Relaxed structures: InSbSeTe2

One point defect at a time was put into InSbSeTe2: Te-on-In antisite; Sb vacancy; Te vacancy (next to 3 In). The perfect cell has 35 atoms. Its lattice was held, and the atoms relaxed.

InSbSeTe2 (R3m), relaxed in PBE+D3(BJ) (VASP):
{"group": "R3m", "cell": {"a": 4.189, "c": 28.737}, "sites": [["In", "3a", 0, 0, 0.6051], ["Sb", "3a", 0, 0, 0.3939], ["Se", "3a", 0, 0, 0.9969], ["Te", "3a", 0, 0, 0.2169], ["Te", "3a", 0, 0, 0.7873]]}

A neutral Te-on-In antisite in InSbSeTe2 (R3m), 35-atom cell, relaxed in PBE+D3(BJ) (VASP):
{"group": "R3", "cell": {"a": 11.082, "c": 28.737}, "sites": [["In", "9b", 0.0453, 0.8088, 0.987], ["In", "9b", 0.1466, 0.4303, 0.3202], ["Sb", "3a", 0, 0, 0.1079], ["Sb", "9b", 0.0494, 0.8107, 0.7747], ["Sb", "9b", 0.1429, 0.43, 0.1082], ["Se", "3a", 0, 0, 0.7122], ["Se", "9b", 0.0494, 0.8022, 0.3793], ["Se", "9b", 0.1389, 0.4256, 0.712], ["Te", "3a", 0, 0, 0.3159], ["Te", "3a", 0, 0, 0.5026], ["Te", "3a", 0, 0, 0.9305], ["Te", "9b", 0.0477, 0.8096, 0.1678], ["Te", "9b", 0.0498, 0.8107, 0.5969], ["Te", "9b", 0.1417, 0.4287, 0.928], ["Te", "9b", 0.1425, 0.4277, 0.5029]]}

A neutral Sb vacancy in InSbSeTe2 (R3m), 35-atom cell, relaxed in PBE+D3(BJ) (VASP):
{"group": "R3", "cell": {"a": 11.082, "c": 28.737}, "sites": [["In", "3a", 0, 0, 0.3195], ["In", "9b", 0.0494, 0.8088, 0.9868], ["In", "9b", 0.1397, 0.4316, 0.3196], ["Sb", "9b", 0.0492, 0.804, 0.7767], ["Sb", "9b", 0.144, 0.4209, 0.1118], ["Se", "3a", 0, 0, 0.709], ["Se", "9b", 0.0444, 0.8055, 0.3765], ["Se", "9b", 0.1347, 0.42, 0.7098], ["Te", "3a", 0, 0, 0.5052], ["Te", "3a", 0, 0, 0.9312], ["Te", "9b", 0.044, 0.8163, 0.1675], ["Te", "9b", 0.0459, 0.808, 0.5948], ["Te", "9b", 0.1403, 0.4292, 0.5034], ["Te", "9b", 0.1431, 0.4309, 0.9289]]}

A neutral Te vacancy (next to 3 In) in InSbSeTe2 (R3m), 35-atom cell, relaxed in PBE+D3(BJ) (VASP):
{"group": "R3", "cell": {"a": 11.082, "c": 28.737}, "sites": [["In", "3a", 0, 0, 0.6014], ["In", "9b", 0.0514, 0.7924, 0.2783], ["In", "9b", 0.1458, 0.4295, 0.6029], ["Sb", "3a", 0, 0, 0.3921], ["Sb", "9b", 0.046, 0.8092, 0.0596], ["Sb", "9b", 0.1445, 0.4247, 0.3967], ["Se", "3a", 0, 0, 0.9969], ["Se", "9b", 0.0516, 0.8179, 0.6653], ["Se", "9b", 0.1477, 0.437, 0.9946], ["Te", "3a", 0, 0, 0.7896], ["Te", "9b", 0.0432, 0.8089, 0.4551], ["Te", "9b", 0.0532, 0.8073, 0.8805], ["Te", "9b", 0.1411, 0.4215, 0.2143], ["Te", "9b", 0.1471, 0.4351, 0.787]]}
